Relaxed structures: Cs2MoF5

In Cs2MoF5, every F atom was replaced by Cl or Br. Each began in the structure of Cs2MoF5, and the atoms and the lattice relaxed within its symmetry.

Cs2MoF5 (P4/mmm), spin-polarized, not the ground state, relaxed in vdW-DF2 (VASP):
{"group": "P4/mmm", "cell": {"a": 6.75, "c": 4.26}, "sites": [["Cs", "2e", 0, 0.5, 0.5], ["F", "1b", 0, 0, 0.5], ["F", "4j", 0.2188, 0.2188, 0], ["Mo", "1a", 0, 0, 0]]}

Cs2MoF5 (P4/mmm), spin-polarized, not the ground state, relaxed in HISS (our DFT code):
{"group": "P4/mmm", "cell": {"a": 6.718, "c": 4.153}, "sites": [["Cs", "2e", 0, 0.5, 0.5], ["F", "1b", 0, 0, 0.5], ["F", "4j", 0.2138, 0.2138, 0], ["Mo", "1a", 0, 0, 0]]}

Cs2MoCl5 (P4/mmm), spin-polarized, not the ground state, unstable to distortion according to a learned potential, relaxed in PBEsol (our DFT code):
{"group": "P4/mmm", "cell": {"a": 7.366, "c": 4.893}, "sites": [["Cl", "1b", 0, 0, 0.5], ["Cl", "4j", 0.2321, 0.2321, 0], ["Cs", "2e", 0, 0.5, 0.5], ["Mo", "1a", 0, 0, 0]]}

Cs2MoCl5 (P4/mmm), spin-polarized, not the ground state, unstable to distortion according to a learned potential, relaxed in r2SCAN (our DFT code):
{"group": "P4/mmm", "cell": {"a": 7.492, "c": 4.971}, "sites": [["Cl", "1b", 0, 0, 0.5], ["Cl", "4j", 0.231, 0.231, 0], ["Cs", "2e", 0, 0.5, 0.5], ["Mo", "1a", 0, 0, 0]]}

Cs2MoCl5 (P4/mmm), spin-polarized, not the ground state, unstable to distortion according to a learned potential, relaxed in vdW-DF2 (VASP):
{"group": "P4/mmm", "cell": {"a": 7.52, "c": 5.085}, "sites": [["Cl", "1b", 0, 0, 0.5], ["Cl", "4j", 0.2359, 0.2359, 0], ["Cs", "2e", 0, 0.5, 0.5], ["Mo", "1a", 0, 0, 0]]}

Cs2MoCl5 (P4/mmm), spin-polarized, not the ground state, unstable to distortion according to a learned potential, relaxed in HISS (our DFT code):
{"group": "P4/mmm", "cell": {"a": 7.538, "c": 4.954}, "sites": [["Cl", "1b", 0, 0, 0.5], ["Cl", "4j", 0.2285, 0.2285, 0], ["Cs", "2e", 0, 0.5, 0.5], ["Mo", "1a", 0, 0, 0]]}

Cs2MoBr5 (P4/mmm), spin-polarized, not the ground state, unstable to distortion according to a learned potential, relaxed in PBEsol (our DFT code):
{"group": "P4/mmm", "cell": {"a": 7.608, "c": 5.199}, "sites": [["Br", "1b", 0, 0, 0.5], ["Br", "4j", 0.2386, 0.2386, 0], ["Cs", "2e", 0, 0.5, 0.5], ["Mo", "1a", 0, 0, 0]]}

Cs2MoBr5 (P4/mmm), spin-polarized, not the ground state, unstable to distortion according to a learned potential, relaxed in r2SCAN (our DFT code):
{"group": "P4/mmm", "cell": {"a": 7.795, "c": 5.259}, "sites": [["Br", "1b", 0, 0, 0.5], ["Br", "4j", 0.2361, 0.2361, 0], ["Cs", "2e", 0, 0.5, 0.5], ["Mo", "1a", 0, 0, 0]]}

Cs2MoBr5 (P4/mmm), spin-polarized, not the ground state, unstable to distortion according to a learned potential, relaxed in vdW-DF2 (VASP):
{"group": "P4/mmm", "cell": {"a": 7.864, "c": 5.406}, "sites": [["Br", "1b", 0, 0, 0.5], ["Br", "4j", 0.2409, 0.2409, 0], ["Cs", "2e", 0, 0.5, 0.5], ["Mo", "1a", 0, 0, 0]]}

Cs2MoBr5 (P4/mmm), spin-polarized, not the ground state, unstable to distortion according to a learned potential, relaxed in HISS (our DFT code):
{"group": "P4/mmm", "cell": {"a": 7.827, "c": 5.241}, "sites": [["Br", "1b", 0, 0, 0.5], ["Br", "4j", 0.2338, 0.2338, 0], ["Cs", "2e", 0, 0.5, 0.5], ["Mo", "1a", 0, 0, 0]]}
